Relaxed structures: In4PAsSb2

In In4PAsSb2, a fraction x of the Sb atoms was replaced by Bi. Every composition used one cell of 8 atoms with 2 of these sites, and the atoms and the lattice relaxed.

In4PAsSb2 (Amm2), relaxed in PBEsol (VASP):
{"group": "Amm2", "cell": {"a": 4.42, "b": 8.841, "c": 12.519}, "sites": [["As", "2b", 0.5, 0, 0.9991], ["In", "2a", 0, 0, 0.1165], ["In", "2a", 0, 0, 0.6127], ["In", "4e", 0.5, 0.2443, 0.3855], ["P", "2b", 0.5, 0, 0.5007], ["Sb", "4d", 0, 0.2495, 0.75]]}

In4PAsSb2 (Amm2), relaxed in optPBE-vdW (VASP):
{"group": "Amm2", "cell": {"a": 4.512, "b": 9.024, "c": 12.784}, "sites": [["As", "2b", 0.5, 0, 0.9991], ["In", "2a", 0, 0, 0.1166], ["In", "2a", 0, 0, 0.613], ["In", "4e", 0.5, 0.2442, 0.3853], ["P", "2b", 0.5, 0, 0.5006], ["Sb", "4d", 0, 0.2497, 0.75]]}

In4PAsSb2 (Amm2), relaxed in LAK (VASP):
{"group": "Amm2", "cell": {"a": 4.527, "b": 9.039, "c": 12.822}, "sites": [["As", "2b", 0.5, 0, 0.002], ["In", "2a", 0, 0, 0.1196], ["In", "2a", 0, 0, 0.6094], ["In", "4e", 0.5, 0.2471, 0.3854], ["P", "2b", 0.5, 0, 0.498], ["Sb", "4d", 0, 0.247, 0.7501]]}

In4PAsSb2 (Amm2), relaxed in PBEsol+D3 (SIESTA):
{"group": "Amm2", "cell": {"a": 4.421, "b": 8.843, "c": 12.487}, "sites": [["As", "2b", 0.5, 0, 0.9989], ["In", "2a", 0, 0, 0.1166], ["In", "2a", 0, 0, 0.613], ["In", "4e", 0.5, 0.2443, 0.3853], ["P", "2b", 0.5, 0, 0.5008], ["Sb", "4d", 0, 0.2495, 0.75]]}

In4PAsBiSb (Pm), relaxed in PBEsol (VASP):
{"group": "Pm", "cell": {"a": 7.725, "b": 4.448, "c": 7.735, "beta": 109.69}, "sites": [["As", "1b", 0.9993, 0.5, 0.0011], ["Bi", "1a", 0.5003, 0, 0.0017], ["In", "1a", 0.1113, 0, 0.8815], ["In", "1a", 0.615, 0, 0.393], ["In", "1b", 0.1406, 0.5, 0.3701], ["In", "1b", 0.6331, 0.5, 0.8545], ["P", "1b", 0.5, 0.5, 0.4987], ["Sb", "1a", 0.0003, 0, 0.4993]]}

In4PAsBiSb (Pm), relaxed in optPBE-vdW (VASP):
{"group": "Pm", "cell": {"a": 7.892, "b": 4.542, "c": 7.901, "beta": 109.74}, "sites": [["As", "1b", 0.9994, 0.5, 0.0014], ["Bi", "1a", 0.5001, 0, 0.0009], ["In", "1a", 0.1117, 0, 0.8818], ["In", "1a", 0.615, 0, 0.392], ["In", "1b", 0.1405, 0.5, 0.3709], ["In", "1b", 0.6328, 0.5, 0.8545], ["P", "1b", 0.5001, 0.5, 0.4987], ["Sb", "1a", 0.0004, 0, 0.4998]]}

In4PAsBiSb (Pm), relaxed in PBEsol+D3 (SIESTA):
{"group": "Pm", "cell": {"a": 7.709, "b": 4.448, "c": 7.717, "beta": 109.46}, "sites": [["As", "1b", 0.9996, 0.5, 0.0017], ["Bi", "1a", 0.5006, 0, 0.0012], ["In", "1a", 0.1118, 0, 0.8818], ["In", "1a", 0.6149, 0, 0.3921], ["In", "1b", 0.1401, 0.5, 0.3708], ["In", "1b", 0.6333, 0.5, 0.8544], ["P", "1b", 0.4997, 0.5, 0.4982], ["Sb", "1a", 0.9999, 0, 0.4998]]}

In4PAsBi2 (Amm2), relaxed in PBEsol (VASP):
{"group": "Amm2", "cell": {"a": 4.483, "b": 8.94, "c": 12.78}, "sites": [["As", "2b", 0.5, 0, 0.9992], ["Bi", "4d", 0, 0.2494, 0.7503], ["In", "2a", 0, 0, 0.1128], ["In", "2a", 0, 0, 0.609], ["In", "4e", 0.5, 0.2441, 0.3888], ["P", "2b", 0.5, 0, 0.5008]]}

In4PAsBi2 (Amm2), relaxed in optPBE-vdW (VASP):
{"group": "Amm2", "cell": {"a": 4.577, "b": 9.129, "c": 13.073}, "sites": [["As", "2b", 0.5, 0, 0.999], ["Bi", "4d", 0, 0.25, 0.2503], ["In", "2a", 0, 0, 0.1127], ["In", "2a", 0, 0, 0.6097], ["In", "4e", 0.5, 0.2436, 0.3885], ["P", "2b", 0.5, 0, 0.501]]}

In4PAsBi2 (Amm2), relaxed in PBEsol+D3 (SIESTA):
{"group": "Amm2", "cell": {"a": 4.483, "b": 8.959, "c": 12.707}, "sites": [["As", "2b", 0.5, 0, 0.9989], ["Bi", "4d", 0, 0.2495, 0.7501], ["In", "2a", 0, 0, 0.1132], ["In", "2a", 0, 0, 0.6096], ["In", "4e", 0.5, 0.244, 0.3886], ["P", "2b", 0.5, 0, 0.5009]]}
